Relaxed structures: CoNi3Si8

In CoNi3Si8, one Ni atom in 9 (site 2 of 2) was replaced by Zn or Pt. All runs used one cell of 36 atoms, in which the atoms and the lattice relaxed.

CoNi3Si8 (C2/m), relaxed in LDA (VASP):
{"group": "C2/m", "cell": {"a": 6.534, "b": 3.767, "c": 12.49, "beta": 99.81}, "sites": [["Co", "2a", 0, 0, 0], ["Ni", "2d", 0, 0.5, 0.5], ["Ni", "4i", 0.2498, 0.5, 0.2506], ["Si", "4i", 0.0609, 0, 0.1831], ["Si", "4i", 0.0636, 0.5, 0.6894], ["Si", "4i", 0.186, 0.5, 0.0588], ["Si", "4i", 0.1874, 0, 0.5627]]}

Zn substituting for Ni (site 2 of 2) in CoNi3Si8 (C2/m), 1 in 9, relaxed in LDA (VASP):
{"group": "C2/m", "cell": {"a": 6.585, "b": 11.374, "c": 12.603, "beta": 99.75}, "sites": [["Co", "2a", 0, 0, 0], ["Co", "4g", 0, 0.3335, 0], ["Ni", "4h", 0, 0.1669, 0.5], ["Ni", "4i", 0.2493, 0.5, 0.2479], ["Ni", "8j", 0.248, 0.167, 0.2474], ["Si", "4i", 0.0591, 0, 0.1814], ["Si", "4i", 0.0671, 0.5, 0.698], ["Si", "4i", 0.176, 0, 0.5666], ["Si", "4i", 0.1856, 0.5, 0.0577], ["Si", "8j", 0.0604, 0.333, 0.1814], ["Si", "8j", 0.0646, 0.1668, 0.6919], ["Si", "8j", 0.1855, 0.1667, 0.0575], ["Si", "8j", 0.1956, 0.3271, 0.5671], ["Zn", "2d", 0, 0.5, 0.5]]}

Pt substituting for Ni (site 2 of 2) in CoNi3Si8 (C2/m), 1 in 9, relaxed in LDA (VASP):
{"group": "C2/m", "cell": {"a": 6.568, "b": 11.362, "c": 12.606, "beta": 99.81}, "sites": [["Co", "2a", 0, 0, 0], ["Co", "4g", 0, 0.3343, 0], ["Ni", "4h", 0, 0.1668, 0.5], ["Ni", "4i", 0.2472, 0, 0.7518], ["Ni", "8j", 0.2474, 0.1684, 0.2478], ["Pt", "2d", 0, 0.5, 0.5], ["Si", "4i", 0.061, 0, 0.1812], ["Si", "4i", 0.0667, 0.5, 0.699], ["Si", "4i", 0.1727, 0, 0.567], ["Si", "4i", 0.1866, 0.5, 0.058], ["Si", "8j", 0.0602, 0.3339, 0.1812], ["Si", "8j", 0.0636, 0.1667, 0.6902], ["Si", "8j", 0.1851, 0.1671, 0.0576], ["Si", "8j", 0.197, 0.3253, 0.5672]]}
